Monoclinic Ba2VSe4 from first principles

Ba2VSe4 was derived from Ba2VS4 (P21/m) by replacing S by Se.

The geometry is from r2SCAN (VASP, 520 eV cutoff) under symmetry constraints. Values from PBEsol (VASP) and the machine-learned potential PET-OMat-S follow a separate relaxation.

Computing times, on virtual CPUs of a shared Intel Xeon server
Method | k-points | One run
r2SCAN (VASP) | 5×5×4 | 13 min on 16 CPUs
PBEsol (VASP) | 5×5×4 | 7.7 min on 16 CPUs
HSE06 (VASP) | 3×3×2 | 29 min on 16 CPUs
PET-OMat-S | n/a | under 1 s on 1 CPU
One run is the wall time to compute the 14-atom cell from scratch, at fixed geometry with those k-points, plus any analysis of its bands, orbitals and charges, which differs between methods.

The density of states is a broadened average over interpolated bands, and can be 20% or more from the value at the Fermi level itself. The spins were started parallel, and another order may lie lower. The k-mesh alone can make changes of about 3% in the density of states, so its trend here is hardly resolved.

Formation energy (eV/atom): r2SCAN gives −1.745, PBEsol gives −1.457, PET-OMat-S gives −1.456
Spin moment per atom (μB): r2SCAN gives 0.14, PBEsol gives 0.14
Volume per atom (Å³): r2SCAN gives 31.00, PBEsol gives 28.84, PET-OMat-S gives 31.82
Bulk modulus (GPa): PET-OMat-S gives 24
Density of states within 0.4 eV of E_F (states/eV per atom): r2SCAN gives 0.27, PBEsol gives 0.42

It has no band gap in r2SCAN, and the states at the Fermi level are mainly V d. PBEsol+DMFT in the program w2dynamics has no result, as its self-consistent loop didn't settle.

At 0 K, PET-OMat-S finds no imaginary vibration in a supercell of 56 atoms.

data_Ba2VSe4
_symmetry_space_group_name_H-M 'P21/m'
_symmetry_Int_Tables_number 11
_cell_length_a 7.095
_cell_length_b 6.954
_cell_length_c 9.304
_cell_angle_alpha 90
_cell_angle_beta 108.97
_cell_angle_gamma 90
loop_
_atom_site_label
_atom_site_fract_x
_atom_site_fract_y
_atom_site_fract_z
Se1 0.1323 0.25 0.9475
Se2 0.0826 0.25 0.3597
Se3 0.4855 0.0065 0.7247
V1 0.2944 0.25 0.211
Ba1 0.2039 0.75 0.4203
Ba2 0.7134 0.25 0.0417